Relaxed structures: TiNb

The crystal structure of TiNb was changed from P3m1 to CuPt type or Cmmm. The composition was held, and the atoms and the lattice relaxed within each structure's symmetry.

TiNb (P3m1), unstable to distortion according to a learned potential, relaxed in PBEsol (VASP):
{"group": "P3m1", "cell": {"a": 2.865, "c": 14.582}, "sites": [["Nb", "1b", "1/3", "2/3", 0.4195], ["Nb", "1b", "1/3", "2/3", 0.7528], ["Nb", "1c", "2/3", "1/3", 0.2446], ["Ti", "1b", "1/3", "2/3", 0.0767], ["Ti", "1c", "2/3", "1/3", 0.5861], ["Ti", "1c", "2/3", "1/3", 0.9203]]}

TiNb (R-3m), unstable to distortion according to a learned potential, relaxed in PBEsol (VASP):
{"group": "R-3m", "cell": {"a": 2.91, "c": 14.18}, "sites": [["Nb", "3b", 0, 0, 0.5], ["Ti", "3a", 0, 0, 0]]}
